Crystal record: RhIrAl4 (P4/mmm)

This crystal was derived from RhCuAl4 (P4/mmm; itself made from Al2Cu by substitution) by replacing Cu by Ir.

Structure relaxed by r2SCAN in the program VASP. Relaxed separately: PBEsol (VASP) and the machine-learned potential MACE-MPA-0.

Computing times, on virtual CPUs of a shared Intel Xeon server
Method | k-points | One run
r2SCAN (VASP) | 9×9×7 | not given
r2SCAN (GPAW) | 9×9×7 | 52 s on 8 CPUs
PBEsol (VASP) | 9×9×7 | not given
SCAN (VASP) | 9×9×7 | not given
MACE-MPA-0 | n/a | under 1 s on 1 CPU
One run is the wall time to compute the 6-atom cell from scratch, at fixed geometry with those k-points, plus any analysis of its bands, orbitals and charges, which differs between methods.

The density of states is a broadened average over interpolated bands, and can be 20% or more from the value at the Fermi level itself.

Tetragonal, P4/mmm (No. 123), with a = 4.249 Å, c = 5.584 Å
Al 4i (0, 1/2, 0.251)
Ir 1b (0, 0, 1/2)
Rh 1a (0, 0, 0)

Method | Formation energy (eV/atom) | Volume per atom (Å³) | Bulk modulus (GPa) | Density of states at E_F (states/eV per atom)
r2SCAN | −0.767 | 16.80 | n/a | 0.31
PBEsol | −0.671 | 16.72 | n/a | 0.36
MACE-MPA-0 | −0.700 | 16.95 | 147 | n/a

It has no band gap in r2SCAN, and the states at the Fermi level are mainly Rh d and Ir d.

At 0 K, MACE-MPA-0 finds no imaginary vibration in a supercell of 48 atoms.